Relaxed structures: BaPtSb3

In BaPtSb3, a fraction x of the Ba atoms was replaced by Sr. Every composition used one cell of 10 atoms with 2 of these sites, and the atoms and the lattice relaxed.

BaPtSb3 (Fmm2), relaxed in PBE:
{"group": "Fmm2", "cell": {"a": 7.471, "b": 7.482, "c": 10.231}, "sites": [["Ba", "4a", 0, 0, 0.6034], ["Pt", "4a", 0, 0, 0.2629], ["Sb", "4a", 0, 0, 0.9945], ["Sb", "8b", 0.25, 0.25, 0.349]]}

BaSrPt2Sb6 (Amm2), relaxed in PBE:
{"group": "Amm2", "cell": {"a": 7.497, "b": 7.514, "c": 10.012}, "sites": [["Ba", "2a", 0, 0, 0.6046], ["Pt", "2a", 0, 0, 0.2603], ["Pt", "2b", 0.5, 0, 0.7706], ["Sb", "2a", 0, 0, 0.9902], ["Sb", "2b", 0.5, 0, 0.4961], ["Sb", "8f", 0.2524, 0.2475, 0.3484], ["Sr", "2b", 0.5, 0, 0.1024]]}

SrPtSb3 (Fmm2), relaxed in PBE:
{"group": "Fmm2", "cell": {"a": 7.536, "b": 7.542, "c": 9.776}, "sites": [["Pt", "4a", 0, 0, 0.268], ["Sb", "4a", 0, 0, 0.9909], ["Sb", "8b", 0.25, 0.25, 0.3479], ["Sr", "4a", 0, 0, 0.6041]]}
